Computed properties of Mg2BeCd3Se6 (P3m1)

Mg2BeCd3Se6 was built from Mg2BeCd3Te6 (P3m1; itself made from CdTe by substitution) by replacing Te by Se.

The geometry is from r2SCAN (VASP, 450 eV cutoff) under symmetry constraints. Values from the hybrid HSE06 (VASP) and PBEsol (VASP) follow a separate relaxation.

Computing times, on virtual CPUs of a shared AMD EPYC server
Method | k-points | One run
r2SCAN (VASP) | 8×8×1 | not given
PBEsol (VASP) | 8×8×1 | not given
GLLB-SC (GPAW) | 8×8×1 | 2.3 min on 2 CPUs
TASK (GPAW) | 8×8×1 | 12 min on 4 CPUs
DD-r2SCANH (VASP) | 4×4×1 | not given
HSE06 (VASP) | 4×4×1 | not given
One run is the wall time to compute the 12-atom cell from scratch, at fixed geometry with those k-points, plus any analysis of its bands, orbitals and charges, which differs between methods. One run of DD-r2SCANH (VASP) leaves out the run for its permittivity. Semilocal runs correct the energies, forces and stresses of HSE06 (VASP) for a coarse k-mesh, and a single run's time leaves them out.

The HSE06 k-mesh is coarse, which can put its gap about 0.05 eV off.

Trigonal, P3m1 (No. 156), with a = 4.176 Å, c = 20.712 Å
Be 1b (1/3, 2/3, 0.6698)
Mg 1a (0, 0, 0.5146), 1c (2/3, 1/3, 0.8176)
Cd 1a (0, 0, 0.9914), 1b (1/3, 2/3, 0.1683), 1c (2/3, 1/3, 0.3455)
Se 1a (0, 0, 0.1184), 1b (1/3, 2/3, 0.2954), 1c (2/3, 1/3, 0.4729), 1a (0, 0, 0.6388), 1b (1/3, 2/3, 0.7763), 1c (2/3, 1/3, 0.9410)

Band gap (eV): r2SCAN gives 1.54, HSE06 gives 2.01, PBEsol gives 0.98
Formation energy (eV/atom): r2SCAN gives −0.955, HSE06 gives −0.935, PBEsol gives −0.753
Volume per atom (Å³): r2SCAN gives 26.07, HSE06 gives 26.11, PBEsol gives 25.67
Bulk modulus (GPa): r2SCAN gives 54, PBEsol gives 53
Harmonic-mean electron mass (m_e): r2SCAN gives 0.166, HSE06 gives 0.169, PBEsol gives 0.120
Harmonic-mean hole mass (m_e): r2SCAN gives 0.41, HSE06 gives 0.43, PBEsol gives 0.31

In r2SCAN the gap is direct; the valence edge is mainly Se p; the conduction edge is mainly Cd s and Se s.

At 0 K, PBEsol finds no imaginary vibration at the zone centre.